Relaxed structures: PdF2

In PdF2, every Pd atom was replaced by Ni, Cu or Pt. Each began in the structure of PdF2, and the atoms and the lattice relaxed within its symmetry.

PdF2 (Pa-3), relaxed in PBEsol (VASP):
{"group": "Pa-3", "cell": {"a": 5.264}, "sites": [["F", "8c", 0.159, 0.659, 0.841], ["Pd", "4a", 0, 0, 0]]}

PdF2 (Pa-3), relaxed in BEEF-vdW (VASP):
{"group": "Pa-3", "cell": {"a": 5.418}, "sites": [["F", "8c", 0.1579, 0.6579, 0.8421], ["Pd", "4a", 0, 0, 0]]}

NiF2 (Pa-3), spin-polarized, relaxed in r2SCAN (VASP):
{"group": "Pa-3", "cell": {"a": 4.94}, "sites": [["F", "8c", 0.1559, 0.6559, 0.8441], ["Ni", "4a", 0, 0, 0]]}

NiF2 (Pa-3), spin-polarized, relaxed in PBEsol (VASP):
{"group": "Pa-3", "cell": {"a": 4.921}, "sites": [["F", "8c", 0.1561, 0.6561, 0.8439], ["Ni", "4a", 0, 0, 0]]}

NiF2 (Pa-3), spin-polarized, relaxed in BEEF-vdW (VASP):
{"group": "Pa-3", "cell": {"a": 5.055}, "sites": [["F", "8c", 0.1566, 0.6566, 0.8434], ["Ni", "4a", 0, 0, 0]]}

CuF2 (Pa-3), spin-polarized, unstable to distortion according to a learned potential, relaxed in r2SCAN (VASP):
{"group": "Pa-3", "cell": {"a": 4.967}, "sites": [["Cu", "4a", 0, 0, 0], ["F", "8c", 0.1577, 0.6577, 0.8423]]}

CuF2 (Pa-3), spin-polarized, unstable to distortion according to a learned potential, relaxed in PBEsol (VASP):
{"group": "Pa-3", "cell": {"a": 4.964}, "sites": [["Cu", "4a", 0, 0, 0], ["F", "8c", 0.1581, 0.6581, 0.8419]]}

CuF2 (Pa-3), spin-polarized, unstable to distortion according to a learned potential, relaxed in BEEF-vdW (VASP):
{"group": "Pa-3", "cell": {"a": 5.097}, "sites": [["Cu", "4a", 0, 0, 0], ["F", "8c", 0.1582, 0.6582, 0.8418]]}

PtF2 (Pa-3), unstable to distortion according to a learned potential, relaxed in r2SCAN (VASP):
{"group": "Pa-3", "cell": {"a": 5.39}, "sites": [["F", "8c", 0.1592, 0.6592, 0.8408], ["Pt", "4a", 0, 0, 0]]}

PtF2 (Pa-3), unstable to distortion according to a learned potential, relaxed in PBEsol (VASP):
{"group": "Pa-3", "cell": {"a": 5.362}, "sites": [["F", "8c", 0.1594, 0.6594, 0.8406], ["Pt", "4a", 0, 0, 0]]}

PtF2 (Pa-3), unstable to distortion according to a learned potential, relaxed in BEEF-vdW (VASP):
{"group": "Pa-3", "cell": {"a": 5.511}, "sites": [["F", "8c", 0.1579, 0.6579, 0.8421], ["Pt", "4a", 0, 0, 0]]}

NiF2 (Pa-3), held on the lattice of PdF2, spin-polarized, relaxed in r2SCAN (VASP):
{"group": "Pa-3", "cell": {"a": 5.29}, "sites": [["F", "8c", 0.1627, 0.6627, 0.8373], ["Ni", "4a", 0, 0, 0]]}

NiF2 (Pa-3), held on the lattice of PdF2, spin-polarized, relaxed in PBEsol (VASP):
{"group": "Pa-3", "cell": {"a": 5.264}, "sites": [["F", "8c", 0.1635, 0.6635, 0.8365], ["Ni", "4a", 0, 0, 0]]}

NiF2 (Pa-3), held on the lattice of PdF2, spin-polarized, relaxed in BEEF-vdW (VASP):
{"group": "Pa-3", "cell": {"a": 5.418}, "sites": [["F", "8c", 0.1616, 0.6616, 0.8384], ["Ni", "4a", 0, 0, 0]]}
